Relaxed structures: Na3OI

In Na3OI, every Na atom was replaced by Li, Rb or Cs. Each began in the structure of Na3OI, and the atoms and the lattice relaxed within its symmetry.

Na3OI (Pm-3m), relaxed in WC (GPAW):
{"group": "Pm-3m", "cell": {"a": 4.683}, "sites": [["I", "1a", 0, 0, 0], ["Na", "3c", 0, 0.5, 0.5], ["O", "1b", 0.5, 0.5, 0.5]]}

Na3OI (Pm-3m), relaxed in r2SCAN (VASP):
{"group": "Pm-3m", "cell": {"a": 4.662}, "sites": [["I", "1a", 0, 0, 0], ["Na", "3c", 0, 0.5, 0.5], ["O", "1b", 0.5, 0.5, 0.5]]}

Na3OI (Pm-3m), relaxed in OFR2 (VASP):
{"group": "Pm-3m", "cell": {"a": 4.634}, "sites": [["I", "1a", 0, 0, 0], ["Na", "3c", 0, 0.5, 0.5], ["O", "1b", 0.5, 0.5, 0.5]]}

Li3OI (Pm-3m), relaxed in WC (GPAW):
{"group": "Pm-3m", "cell": {"a": 4.139}, "sites": [["I", "1a", 0, 0, 0], ["Li", "3c", 0, 0.5, 0.5], ["O", "1b", 0.5, 0.5, 0.5]]}

Li3OI (Pm-3m), relaxed in r2SCAN (VASP):
{"group": "Pm-3m", "cell": {"a": 4.124}, "sites": [["I", "1a", 0, 0, 0], ["Li", "3c", 0, 0.5, 0.5], ["O", "1b", 0.5, 0.5, 0.5]]}

Li3OI (Pm-3m), relaxed in OFR2 (VASP):
{"group": "Pm-3m", "cell": {"a": 4.084}, "sites": [["I", "1a", 0, 0, 0], ["Li", "3c", 0, 0.5, 0.5], ["O", "1b", 0.5, 0.5, 0.5]]}

Rb3OI (Pm-3m), relaxed in WC (GPAW):
{"group": "Pm-3m", "cell": {"a": 5.541}, "sites": [["I", "1a", 0, 0, 0], ["O", "1b", 0.5, 0.5, 0.5], ["Rb", "3c", 0, 0.5, 0.5]]}

Cs3OI (Pm-3m), relaxed in WC (GPAW):
{"group": "Pm-3m", "cell": {"a": 5.811}, "sites": [["Cs", "3c", 0, 0.5, 0.5], ["I", "1a", 0, 0, 0], ["O", "1b", 0.5, 0.5, 0.5]]}
